Tetragonal FeNb2Ga2 from first principles

FeNb2Ga2 was built from FeTi2Ge2 (P4/mbm) by replacing Ge by Ga, then replacing Ti by Nb.

r2SCAN: meta-GGA DFT (VASP), gave the structure
PBEsol: plane-wave DFT (GPAW), relaxed for itself
PET-OMat-S: machine-learned potential, relaxed for itself
optB88-vdW: plane-wave DFT (VASP), at the r2SCAN geometry

Computing times, on virtual CPUs of a shared Intel Xeon server
Method | k-points | One run
r2SCAN (VASP) | 5×5×9 | not given
r2SCAN (GPAW) | 5×5×9 | 2.6 min on 8 CPUs
PBEsol (GPAW) | 5×5×9 | 2.5 min on 4 CPUs
optB88-vdW (VASP) | 5×5×9 | not given
r2SCAN+SOC (VASP) | 5×5×9 | not given
rSCAN (VASP) | 5×5×9 | not given
MS-PBEl (VASP) | 5×5×9 | not given
PET-OMat-S | n/a | under 1 s on 1 CPU
PBEsol+DMFT (w2dynamics) | 10×6×6 | not given
One run is the wall time to compute the 10-atom cell from scratch, at fixed geometry with those k-points, plus any analysis of its bands, orbitals and charges, which differs between methods. DMFT's k-points and times are for primitive cells, which can have fewer atoms, and one run covers its bands and all the iterations of its loop.

A machine-learned potential finds that this structure, once disturbed, distorts and gains at least 13 meV per atom. r2SCAN tends to overstate a metal's moments. The density of states is a broadened average over interpolated bands, and can be 20% or more from the value at the Fermi level itself. Bulk FeNb2Ga2 was computed with parallel spins. At its relaxed geometry under PBEsol, one antiparallel start ends about 20 meV per magnetic atom higher, and no other order was tried. That test may not hold for r2SCAN, which finds much larger moments.

Tetragonal, P4/mbm (No. 127), with a = 6.554 Å, c = 3.659 Å
Nb 4g (0.325, 0.175, 0)
Fe 2b (0, 0, 1/2)
Ga 4h (0.130, 0.370, 1/2)

At 0 K, PET-OMat-S finds it unstable against strain.

Property | r2SCAN | PBEsol | PET-OMat-S | optB88-vdW
Formation energy (eV/atom) | −0.228 | −0.190 | −0.129 | n/a
Spin moment per atom (μB) | 0.47 | 0.39 | n/a | 0.42
Volume per atom (Å³) | 15.72 | 15.32 | 15.80 | n/a
Density of states at E_F (states/eV per atom) | 0.45 | 0.60 | n/a | 0.57

It has no band gap in r2SCAN, and the states at the Fermi level are mainly Nb d and Fe d. Dynamical mean-field theory (PBEsol+DMFT in w2dynamics; U = 6.6 eV and J = 0.82 eV on Fe d; U = 3 eV and J = 0.48 eV on Nb d) describes the paramagnet at 600 K. Such results depend on U and J. The paramagnet is a bad metal, in which d electrons of Fe scatter too strongly to form quasiparticles, so it has no mass enhancement. It has unscreened d moments of up to 2.1 μB.